Relaxed structures: HfTaNb4N6

In HfTaNb4N6, every Hf atom was replaced by Ti or Zr. Each began in the structure of HfTaNb4N6, and the atoms and the lattice relaxed within its symmetry.

ZrTaNb4N6 (P3m1), unstable to distortion according to a learned potential, relaxed in PBE (VASP):
{"group": "P3m1", "cell": {"a": 3.149, "c": 15.358}, "sites": [["N", "1a", 0, 0, 0.3287], ["N", "1a", 0, 0, 0.8351], ["N", "1b", "1/3", "2/3", 0.0015], ["N", "1b", "1/3", "2/3", 0.495], ["N", "1c", "2/3", "1/3", 0.165], ["N", "1c", "2/3", "1/3", 0.6738], ["Nb", "1a", 0, 0, 0.0838], ["Nb", "1b", "1/3", "2/3", 0.2474], ["Nb", "1c", "2/3", "1/3", 0.4127], ["Nb", "1c", "2/3", "1/3", 0.9198], ["Ta", "1b", "1/3", "2/3", 0.7542], ["Zr", "1a", 0, 0, 0.583]]}
